Relaxed structures: TiNiGeV

Films of TiNiGeV with (100) faces were cut to different thicknesses. Each has the bulk's composition, and bare surfaces. Indices refer to the conventional cell of the ordered crystal (Pmn21). The in-plane lattice was held at the bulk's, and all atoms relaxed.

TiNiGeV (Pmn21), relaxed in PBEsol (GPAW):
{"group": "Pmn2_1", "cell": {"a": 4.19, "b": 5.016, "c": 5.101}, "sites": [["Ge", "2a", 0, 0.805, 0.3674], ["Ni", "2a", 0, 0.3757, 0.634], ["Ti", "2a", 0, 0.8941, 0.8666], ["V", "2a", 0, 0.3669, 0.132]]}

The (100) surface of TiNiGeV (Pmn21), 4.2 Å film, relaxed in PBEsol (GPAW):
8
Lattice="5.0155 0 0 0 5.1007 0 0 0 15.0918" pbc="T T F"
Ge 4.162 0.695 6.21
Ni 1.806 4.447 6.525
Ti 4.521 3.235 6.647
V 1.844 1.825 6.784
V 3.171 4.376 8.307
Ti 0.495 0.684 8.445
Ni 3.209 1.896 8.567
Ge 0.853 3.245 8.881

The (100) surface of TiNiGeV (Pmn21), 4.2 Å film, relaxed in optB88-vdW (SIESTA):
8
Lattice="5.079 0 0 0 5.1553 0 0 0 15.0918" pbc="T T F"
Ge 4.255 0.687 6.094
Ni 1.822 4.505 6.508
Ti 4.602 3.266 6.67
V 1.896 1.853 6.815
V 3.183 4.43 8.276
Ti 0.477 0.688 8.421
Ni 3.257 1.928 8.584
Ge 0.824 3.264 8.998

The (100) surface of TiNiGeV (Pmn21), 6.3 Å film, spin-polarized, relaxed in PBEsol (GPAW):
12
Lattice="5.0155 0 0 0 5.1007 0 0 0 17.1837" pbc="T T F"
Ge 4.145 0.707 6.325
V 1.735 1.764 6.494
Ni 1.842 4.424 6.577
Ti 4.412 3.243 6.784
Ti 0.53 0.67 8.592
Ni 3.18 1.864 8.592
Ge 1.172 3.163 8.592
V 3.163 4.634 8.592
Ti 4.412 3.243 10.399
Ni 1.842 4.424 10.606
V 1.735 1.764 10.69
Ge 4.145 0.707 10.859

The (100) surface of TiNiGeV (Pmn21), 8.4 Å film, spin-polarized, relaxed in PBEsol (GPAW) (doubtful):
16
Lattice="5.0155 0 0 0 5.1007 0 0 0 19.2755" pbc="T T F"
Ge 4.202 0.714 6.286
Ni 1.864 4.463 6.537
V 1.853 1.837 6.616
Ti 4.518 3.247 6.64
V 3.217 4.433 8.46
Ti 0.558 0.667 8.552
Ni 3.151 1.842 8.599
Ge 1.03 3.199 8.679
Ge 3.985 0.648 10.596
Ti 4.458 3.218 10.724
Ni 1.865 4.392 10.676
V 1.798 1.883 10.816
Ti 0.498 0.697 12.635
Ni 3.151 1.913 12.738
V 3.163 4.387 12.659
Ge 0.814 3.264 12.989
